Relaxed structures: Y5Ge3

In Y5Ge3, one Y atom in 20 (8-fold site) was replaced by Ca or Sc. All runs used one cell of 32 atoms, in which the atoms and the lattice relaxed.

Ca substituting for Y (8-fold site) in Y5Ge3 (P63/mcm), 1 in 20, relaxed in r2SCAN:
{"group": "P312", "cell": {"a": 8.5, "c": 12.918}, "sites": [["Ca", "1c", "1/3", "2/3", 0], ["Ge", "6l", 0.0006, 0.3934, 0.3756], ["Ge", "6l", 0.3944, 0.0033, 0.8724], ["Y", "1d", "1/3", "2/3", 0.5], ["Y", "1e", "2/3", "1/3", 0], ["Y", "1f", "2/3", "1/3", 0.5], ["Y", "2h", "1/3", "2/3", 0.25], ["Y", "2i", "2/3", "1/3", 0.2519], ["Y", "6l", 0.0004, 0.2439, 0.125], ["Y", "6l", 0.243, 0.0001, 0.6249]]}

Ca substituting for Y (8-fold site) in Y5Ge3 (P63/mcm), 1 in 20, relaxed in PBEsol:
{"group": "P312", "cell": {"a": 8.426, "c": 12.695}, "sites": [["Ca", "1c", "1/3", "2/3", 0], ["Ge", "6l", 0.0005, 0.3946, 0.3755], ["Ge", "6l", 0.3953, 0.0033, 0.8724], ["Y", "1d", "1/3", "2/3", 0.5], ["Y", "1e", "2/3", "1/3", 0], ["Y", "1f", "2/3", "1/3", 0.5], ["Y", "2h", "1/3", "2/3", 0.2496], ["Y", "2i", "2/3", "1/3", 0.2516], ["Y", "6l", 0, 0.2426, 0.6249], ["Y", "6l", 0.0006, 0.2437, 0.125]]}

Ca substituting for Y (8-fold site) in Y5Ge3 (P63/mcm), 1 in 20, relaxed in HSE06:
{"group": "P312", "cell": {"a": 8.497, "c": 12.891}, "sites": [["Ca", "1c", "1/3", "2/3", 0], ["Ge", "6l", 0.0006, 0.3942, 0.3756], ["Ge", "6l", 0.3953, 0.0036, 0.8722], ["Y", "1d", "1/3", "2/3", 0.5], ["Y", "1e", "2/3", "1/3", 0], ["Y", "1f", "2/3", "1/3", 0.5], ["Y", "2h", "1/3", "2/3", 0.2503], ["Y", "2i", "2/3", "1/3", 0.2522], ["Y", "6l", 0.0004, 0.2432, 0.1252], ["Y", "6l", 0.2425, 0.0001, 0.6247]]}

Sc substituting for Y (8-fold site) in Y5Ge3 (P63/mcm), 1 in 20, relaxed in r2SCAN:
{"group": "P312", "cell": {"a": 8.477, "c": 12.803}, "sites": [["Ge", "6l", 0.0038, 0.3957, 0.8795], ["Ge", "6l", 0.3935, 0.0001, 0.374], ["Sc", "1c", "1/3", "2/3", 0], ["Y", "1d", "1/3", "2/3", 0.5], ["Y", "1e", "2/3", "1/3", 0], ["Y", "1f", "2/3", "1/3", 0.5], ["Y", "2h", "1/3", "2/3", 0.2465], ["Y", "2i", "2/3", "1/3", 0.2487], ["Y", "6l", 0.0004, 0.2443, 0.1229], ["Y", "6l", 0.0005, 0.243, 0.6258]]}

Sc substituting for Y (8-fold site) in Y5Ge3 (P63/mcm), 1 in 20, relaxed in PBEsol:
{"group": "P312", "cell": {"a": 8.402, "c": 12.59}, "sites": [["Ge", "6l", 0.0041, 0.3972, 0.8797], ["Ge", "6l", 0.3945, 0.0001, 0.374], ["Sc", "1c", "1/3", "2/3", 0], ["Y", "1d", "1/3", "2/3", 0.5], ["Y", "1e", "2/3", "1/3", 0], ["Y", "1f", "2/3", "1/3", 0.5], ["Y", "2h", "1/3", "2/3", 0.2467], ["Y", "2i", "2/3", "1/3", 0.2487], ["Y", "6l", 0.0001, 0.2436, 0.1232], ["Y", "6l", 0.0005, 0.2427, 0.6256]]}

Sc substituting for Y (8-fold site) in Y5Ge3 (P63/mcm), 1 in 20, relaxed in HSE06:
{"group": "P312", "cell": {"a": 8.472, "c": 12.779}, "sites": [["Ge", "6l", 0.0038, 0.3967, 0.8795], ["Ge", "6l", 0.3942, 0.0001, 0.374], ["Sc", "1c", "1/3", "2/3", 0], ["Y", "1d", "1/3", "2/3", 0.5], ["Y", "1e", "2/3", "1/3", 0], ["Y", "1f", "2/3", "1/3", 0.5], ["Y", "2h", "1/3", "2/3", 0.2466], ["Y", "2i", "2/3", "1/3", 0.2487], ["Y", "6l", 0.0004, 0.2434, 0.123], ["Y", "6l", 0.0006, 0.2424, 0.6257]]}
